Computed properties of Cu4Zn2SiGeSe5S3 (P1)

Cu4Zn2SiGeSe5S3 was derived from Cu2ZnSiS4 (Pmn21) by replacing 62.5% of the S by Se in an ordered pattern, then replacing 50% of the Si by Ge in an ordered pattern.

Structure relaxed by HSE06 in our DFT code. Also run on that structure: G0W0@HSE06 (VASP).

Computing times, on virtual CPUs of a shared AMD EPYC server
Method | k-points | One run
HSE06 (our DFT code) | 2×3×3 | 2.3 min on 2 CPUs
r2SCAN (our DFT code) | 3×4×4 | 2.7 min on 1 CPU
mBJ (VASP) | 3×4×4 | not given
TM (VASP) | 3×4×4 | not given
HSE12 (VASP) | 2×2×2 | not given
G0W0@HSE06 (VASP) | 1×2×2 | not given
evGW0@r2SCAN (VASP) | 1×2×2 | not given
One run is the wall time to compute the 16-atom cell from scratch, at fixed geometry with those k-points, plus any analysis of its bands, orbitals and charges, which differs between methods. Semilocal runs correct the energies, forces and stresses of HSE06 (our DFT code) for a coarse k-mesh, and a single run's time leaves them out.

The G0W0@HSE06 gap is rough, as its basis and k-mesh aren't fully converged. The formation energy's elemental references include the S8 molecule. The HSE06 k-mesh is coarse, which can put its gap about 0.05 eV off.

Property | HSE06 | G0W0@HSE06
Band gap (eV) | 1.64 | 1.78
Formation energy (eV/atom) | −0.569 | n/a
Volume per atom (Å³) | 20.59 | n/a

In HSE06 the gap is direct. The self-consistent evGW0@r2SCAN in the program VASP gives a band gap of 1.42 eV. Local-orbital LDA in the program GPAW disagrees on the band gap, giving 0.29 eV. PBEsol in our DFT code disagrees on the band gap, giving 0.41 eV.

At 0 K, HSE06 finds no imaginary vibration at the zone centre.

The crystal is triclinic (P1). Its primitive cell in extended XYZ format, in Å:
16
Lattice="-7.6748 0.0021 0.0009 0.0209 -0.0004 -6.7536 0.0124 -6.3567 -0.0076" pbc="T T T"
Ge -7.65 -6.346 -2.242
Si -3.865 -3.184 -4.557
Se -7.635 -0.771 -4.462
Se -3.859 -3.97 -2.417
Se -1.896 -0.817 -1.105
Se -1.996 -3.974 -5.643
Se -5.77 -0.801 -1.063
S -7.632 -4.091 -2.188
S -3.85 -1.024 -4.585
S -5.612 -3.932 -5.588
Cu -2.009 -0.043 -5.538
Cu -1.847 -3.227 -1.249
Cu -5.618 -6.24 -5.548
Cu -5.809 -3.235 -1.073
Zn -7.602 -3.247 -4.373
Zn -3.842 -0.086 -2.443